Relaxed structures: ZrTiO4

In ZrTiO4, every Ti atom was replaced by Ge, Nb or Hf. Each began in the structure of ZrTiO4, and the atoms and the lattice relaxed within its symmetry.

ZrGeO4 (Pmmn), unstable to distortion according to a learned potential, relaxed in r2SCAN (VASP):
{"group": "Pmmn", "origin": 2, "cell": {"a": 3.329, "b": 3.531, "c": 10.907}, "sites": [["Ge", "2a", 0.25, 0.25, 0.6308], ["O", "2b", 0.25, 0.75, 0.2166], ["O", "2b", 0.25, 0.75, 0.4478], ["O", "2b", 0.25, 0.75, 0.7014], ["O", "2b", 0.25, 0.75, 0.9682], ["Zr", "2a", 0.25, 0.25, 0.1296]]}

ZrNbO4 (Pmmn), unstable to distortion according to a learned potential, relaxed in LDA (VASP):
{"group": "Pmmn", "origin": 2, "cell": {"a": 3.53, "b": 3.534, "c": 10.013}, "sites": [["Nb", "2a", 0.25, 0.25, 0.377], ["O", "2b", 0.25, 0.75, 0.2366], ["O", "2b", 0.25, 0.75, 0.4806], ["O", "2b", 0.25, 0.75, 0.7247], ["O", "2b", 0.25, 0.75, 0.9804], ["Zr", "2a", 0.25, 0.25, 0.8724]]}

ZrHfO4 (Pmmn), held on the lattice of ZrTiO4, relaxed in r2SCAN (VASP):
{"group": "Pmmn", "origin": 2, "cell": {"a": 3.478, "b": 3.513, "c": 10.394}, "sites": [["Hf", "2a", 0.25, 0.25, 0.6243], ["O", "2b", 0.25, 0.75, 0.2289], ["O", "2b", 0.25, 0.75, 0.477], ["O", "2b", 0.25, 0.75, 0.7242], ["O", "2b", 0.25, 0.75, 0.9774], ["Zr", "2a", 0.25, 0.25, 0.1263]]}

ZrHfO4 (Pmmn), held on the lattice of ZrTiO4, relaxed in LDA (VASP):
{"group": "Pmmn", "origin": 2, "cell": {"a": 3.444, "b": 3.473, "c": 10.134}, "sites": [["Hf", "2a", 0.25, 0.25, 0.6243], ["O", "2b", 0.25, 0.75, 0.2347], ["O", "2b", 0.25, 0.75, 0.4832], ["O", "2b", 0.25, 0.75, 0.7307], ["O", "2b", 0.25, 0.75, 0.9836], ["Zr", "2a", 0.25, 0.25, 0.126]]}
